Relaxed structures: ZrTiTe4

A uniaxial stress strained ZrTiTe4 along [100]. Positive strain is tensile. Indices refer to the conventional cell of the ordered crystal (C2/m). The atoms and the rest of the lattice relaxed, so that the only stress is the imposed one.

ZrTiTe4 (C2/m), relaxed in rVV10 (our DFT code):
{"group": "C2/m", "cell": {"a": 14.969, "b": 3.918, "c": 6.82, "beta": 116.83}, "sites": [["Te", "4i", 0.1302, 0, 0.7864], ["Te", "4i", 0.1336, 0.5, 0.3094], ["Ti", "2d", 0, 0.5, 0.5], ["Zr", "2a", 0, 0, 0]]}

ZrTiTe4 (C2/m), relaxed in HSE06+D3(BJ) (our DFT code):
{"group": "C2/m", "cell": {"a": 14.26, "b": 3.775, "c": 6.553, "beta": 117.12}, "sites": [["Te", "4i", 0.1357, 0, 0.7913], ["Te", "4i", 0.139, 0.5, 0.3156], ["Ti", "2d", 0, 0.5, 0.5], ["Zr", "2a", 0, 0, 0]]}

ZrTiTe4 (C2/m), -1.2% uniaxial strain along [100], relaxed in rVV10 (our DFT code):
{"group": "C2/m", "cell": {"a": 14.789, "b": 3.922, "c": 6.828, "beta": 116.53}, "sites": [["Te", "4i", 0.1309, 0, 0.7845], ["Te", "4i", 0.1344, 0.5, 0.3076], ["Ti", "2d", 0, 0.5, 0.5], ["Zr", "2a", 0, 0, 0]]}

ZrTiTe4 (C2/m), -1.2% uniaxial strain along [100], relaxed in r2SCAN+D3(BJ) (our DFT code):
{"group": "C2/m", "cell": {"a": 14.693, "b": 3.883, "c": 6.75, "beta": 116.47}, "sites": [["Te", "4i", 0.1294, 0, 0.7827], ["Te", "4i", 0.133, 0.5, 0.3068], ["Ti", "2d", 0, 0.5, 0.5], ["Zr", "2a", 0, 0, 0]]}

ZrTiTe4 (C2/m), -1.2% uniaxial strain along [100], relaxed in HSE06+D3(BJ) (our DFT code):
{"group": "C2/m", "cell": {"a": 14.08, "b": 3.778, "c": 6.558, "beta": 116.83}, "sites": [["Te", "4i", 0.1365, 0, 0.7896], ["Te", "4i", 0.1398, 0.5, 0.3139], ["Ti", "2d", 0, 0.5, 0.5], ["Zr", "2a", 0, 0, 0]]}

ZrTiTe4 (C2/m), +1.2% uniaxial strain along [100], relaxed in rVV10 (our DFT code):
{"group": "C2/m", "cell": {"a": 15.052, "b": 3.914, "c": 6.812, "beta": 116.45}, "sites": [["Te", "4i", 0.1294, 0, 0.4703], ["Te", "4i", 0.1328, 0.5, 0.9541], ["Ti", "2d", 0, 0.5, 0.5], ["Zr", "2a", 0, 0, 0]]}

ZrTiTe4 (C2/m), +1.2% uniaxial strain along [100], relaxed in r2SCAN+D3(BJ) (our DFT code):
{"group": "C2/m", "cell": {"a": 14.97, "b": 3.876, "c": 6.739, "beta": 116.37}, "sites": [["Te", "4i", 0.1276, 0, 0.4694], ["Te", "4i", 0.1311, 0.5, 0.9523], ["Ti", "2d", 0, 0.5, 0.5], ["Zr", "2a", 0, 0, 0]]}

ZrTiTe4 (C2/m), +1.2% uniaxial strain along [100], relaxed in HSE06+D3(BJ) (our DFT code):
{"group": "C2/m", "cell": {"a": 14.352, "b": 3.773, "c": 6.547, "beta": 116.8}, "sites": [["Te", "4i", 0.1349, 0, 0.4773], ["Te", "4i", 0.1381, 0.5, 0.9595], ["Ti", "2d", 0, 0.5, 0.5], ["Zr", "2a", 0, 0, 0]]}

ZrTiTe4 (C2/m), +2.4% uniaxial strain along [100], relaxed in rVV10 (our DFT code):
{"group": "C2/m", "cell": {"a": 15.069, "b": 3.911, "c": 6.805, "beta": 115.62}, "sites": [["Te", "4i", 0.1287, 0, 0.4664], ["Te", "4i", 0.1321, 0.5, 0.95], ["Ti", "2d", 0, 0.5, 0.5], ["Zr", "2a", 0, 0, 0]]}

ZrTiTe4 (C2/m), +2.4% uniaxial strain along [100], relaxed in r2SCAN+D3(BJ) (our DFT code):
{"group": "C2/m", "cell": {"a": 15.012, "b": 3.874, "c": 6.735, "beta": 115.62}, "sites": [["Te", "4i", 0.1267, 0, 0.4659], ["Te", "4i", 0.1302, 0.5, 0.9486], ["Ti", "2d", 0, 0.5, 0.5], ["Zr", "2a", 0, 0, 0]]}

ZrTiTe4 (C2/m), +2.4% uniaxial strain along [100], relaxed in HSE06+D3(BJ) (our DFT code):
{"group": "C2/m", "cell": {"a": 14.388, "b": 3.772, "c": 6.544, "beta": 116.04}, "sites": [["Te", "4i", 0.1341, 0, 0.4738], ["Te", "4i", 0.1373, 0.5, 0.9559], ["Ti", "2d", 0, 0.5, 0.5], ["Zr", "2a", 0, 0, 0]]}

ZrTiTe4 (C2/m), +2.4% uniaxial strain along [100], relaxed in LDA (CP2K):
{"group": "C2/m", "cell": {"a": 14.676, "b": 3.782, "c": 6.575, "beta": 115.52}, "sites": [["Te", "4i", 0.1304, 0, 0.4688], ["Te", "4i", 0.134, 0.5, 0.9525], ["Ti", "2d", 0, 0.5, 0.5], ["Zr", "2a", 0, 0, 0]]}

ZrTiTe4 (C2/m), +2.4% uniaxial strain along [100], other dimensions held, relaxed in rVV10 (our DFT code):
{"group": "C2/m", "cell": {"a": 15.153, "b": 3.918, "c": 6.854, "beta": 116.07}, "sites": [["Te", "4i", 0.1279, 0, 0.4671], ["Te", "4i", 0.1314, 0.5, 0.9506], ["Ti", "2d", 0, 0.5, 0.5], ["Zr", "2a", 0, 0, 0]]}

ZrTiTe4 (C2/m), +2.4% uniaxial strain along [100], other dimensions held, relaxed in r2SCAN+D3(BJ) (our DFT code):
{"group": "C2/m", "cell": {"a": 15.049, "b": 3.879, "c": 6.777, "beta": 115.91}, "sites": [["Te", "4i", 0.1263, 0, 0.4659], ["Te", "4i", 0.1298, 0.5, 0.9485], ["Ti", "2d", 0, 0.5, 0.5], ["Zr", "2a", 0, 0, 0]]}

ZrTiTe4 (C2/m), +2.4% uniaxial strain along [100], other dimensions held, relaxed in HSE06+D3(BJ) (our DFT code):
{"group": "C2/m", "cell": {"a": 14.423, "b": 3.776, "c": 6.584, "beta": 116.33}, "sites": [["Te", "4i", 0.1336, 0, 0.4738], ["Te", "4i", 0.1369, 0.5, 0.9557], ["Ti", "2d", 0, 0.5, 0.5], ["Zr", "2a", 0, 0, 0]]}
